Computed properties of In2BrI (C2/m)

In2BrI was derived from In2ClI (C2/m; itself made from InI by substitution) by replacing Cl by Br.

We optimised the atoms and lattice with plane-wave PBEsol in our DFT code, keeping the symmetry. We then ran LAK (VASP) on the result. For comparison we relaxed it with the machine-learned potential PET-OMat-S.

Computing times, on virtual CPUs of a shared Intel Xeon (Granite Rapids) server
Method | k-points | One run
PBEsol (our DFT code) | 6×6×3 | 84 s on 1 CPU
LAK (VASP) | 6×6×3 | not given
PET-OMat-S | n/a | under 1 s on 1 CPU
One run is the wall time to compute the 8-atom cell from scratch, at fixed geometry with those k-points, plus any analysis of its bands, orbitals and charges, which differs between methods.

Spin-orbit coupling is left out of the properties listed below, though the crystal holds I. The formation energy's elemental references include the Br2 molecule and the I2 molecule. In PBEsol, the conduction edge lies off the points of symmetry and was only roughly located, which at times puts the electron mass 10% or more off. In PBEsol, the valence edge lies off the points of symmetry and was only roughly located, which at times puts the hole mass 10% or more off.

Monoclinic, C2/m (No. 12), with a = 15.344 Å, b = 4.595 Å, c = 9.207 Å, β = 126.5°
Br 4i (0.1521, 0, 0.530)
In 4i (0.3971, 0, 0.285), 4i (0.6022, 0, 0.243)
I 4i (0.1402, 0, 0.015)

Band gap (eV): PBEsol gives 0.83, LAK gives 1.31
Formation energy (eV/atom): PBEsol gives −0.658, PET-OMat-S gives −0.691
Volume per atom (Å³): PBEsol gives 32.61, PET-OMat-S gives 36.87
Bulk modulus (GPa): PBEsol gives 21, PET-OMat-S gives 11
Harmonic-mean electron mass (m_e): PBEsol gives 0.179
Harmonic-mean hole mass (m_e): PBEsol gives 0.23
Shear modulus (GPa): PBEsol gives 10, PET-OMat-S gives 6
Debye temperature from elasticity (K): PBEsol gives 138, PET-OMat-S gives 109

In PBEsol the gap is indirect.

At 0 K, PBEsol finds no imaginary vibration at the zone centre.